Relaxed structures: NaGaH4

In NaGaH4, one Na atom in 6 was replaced by Li or Mg. All runs used one cell of 36 atoms, in which the atoms and the lattice relaxed.

NaGaH4 (Cmcm), relaxed in PBEsol (VASP):
{"group": "Cmcm", "cell": {"a": 6.902, "b": 6.271, "c": 7.051}, "sites": [["Ga", "4c", 0, 0.1593, 0.25], ["H", "8f", 0, 0.3122, 0.0705], ["H", "8g", 0.1857, 0.0088, 0.25], ["Na", "4c", 0, 0.3405, 0.75]]}

Li substituting for Na in NaGaH4 (Cmcm), 1 in 6, relaxed in PBEsol (VASP):
36
Lattice="-6.8373 0 0 0 0 -6.9676 3.4187 -9.2761 0" pbc="T T T"
H 0 -8.256 -6.467
H -3.419 -4.888 -6.481
H 0 -1.969 -6.489
Ga 0 -7.266 -5.226
Na -3.419 -7.13 -5.226
H -1.274 -6.315 -5.226
H 1.274 -6.315 -5.226
Na 0 -4.093 -5.226
Ga -3.419 -3.91 -5.226
H -4.697 -2.967 -5.226
H -2.14 -2.967 -5.226
Ga 0 -1.011 -5.226
Li -3.419 -0.862 -5.226
H -5.529 -0.09 -5.226
H -1.308 -0.09 -5.226
H 0 -8.256 -3.984
H -3.419 -4.888 -3.97
H 0 -1.969 -3.962
H -3.419 -7.324 -3.003
H 0 -4.282 -3.005
H -3.419 -1.171 -3.039
H -2.14 -9.231 -1.742
H 2.14 -9.231 -1.742
Ga -3.419 -8.287 -1.742
Na 0 -8.318 -1.742
H -1.28 -6.182 -1.742
H 1.28 -6.182 -1.742
Na -3.419 -5.181 -1.742
Ga 0 -5.237 -1.742
H -4.698 -3.052 -1.742
H -2.139 -3.052 -1.742
Ga -3.419 -2.105 -1.742
Na 0 -2.115 -1.742
H -3.419 -7.324 -0.481
H 0 -4.282 -0.479
H -3.419 -1.171 -0.444

Mg substituting for Na in NaGaH4 (Cmcm), 1 in 6, relaxed in PBEsol (VASP) (doubtful):
36
Lattice="-6.8187 0 0 0 0 -6.9737 3.4093 -9.4369 0" pbc="T T T"
H 0 -8.283 -6.462
H -3.409 -5.058 -6.504
H 0 -1.963 -6.494
Na -3.409 -7.26 -5.23
Ga 0 -7.267 -5.23
H -1.28 -6.324 -5.23
H 1.28 -6.324 -5.23
Ga -3.409 -4.099 -5.23
Na 0 -4.116 -5.23
H -4.665 -3.11 -5.23
H -2.154 -3.11 -5.23
Mg -3.409 -0.951 -5.23
Ga 0 -1.002 -5.23
H -5.439 -0.148 -5.23
H -1.379 -0.148 -5.23
H 0 -8.283 -3.998
H -3.409 -5.058 -3.956
H 0 -1.963 -3.967
H -3.409 -1.213 -3.129
H -3.409 -7.49 -3.009
H 0 -4.364 -3.008
H -2.129 -9.398 -1.743
H 2.129 -9.398 -1.743
Ga -3.409 -8.45 -1.743
Na 0 -8.438 -1.743
H -1.278 -6.271 -1.743
H 1.278 -6.271 -1.743
Na -3.409 -5.283 -1.743
Ga 0 -5.321 -1.743
H -4.683 -3.08 -1.743
H -2.136 -3.08 -1.743
Na 0 -2.163 -1.743
Ga -3.409 -2.112 -1.743
H -3.409 -7.49 -0.478
H 0 -4.364 -0.479
H -3.409 -1.213 -0.358
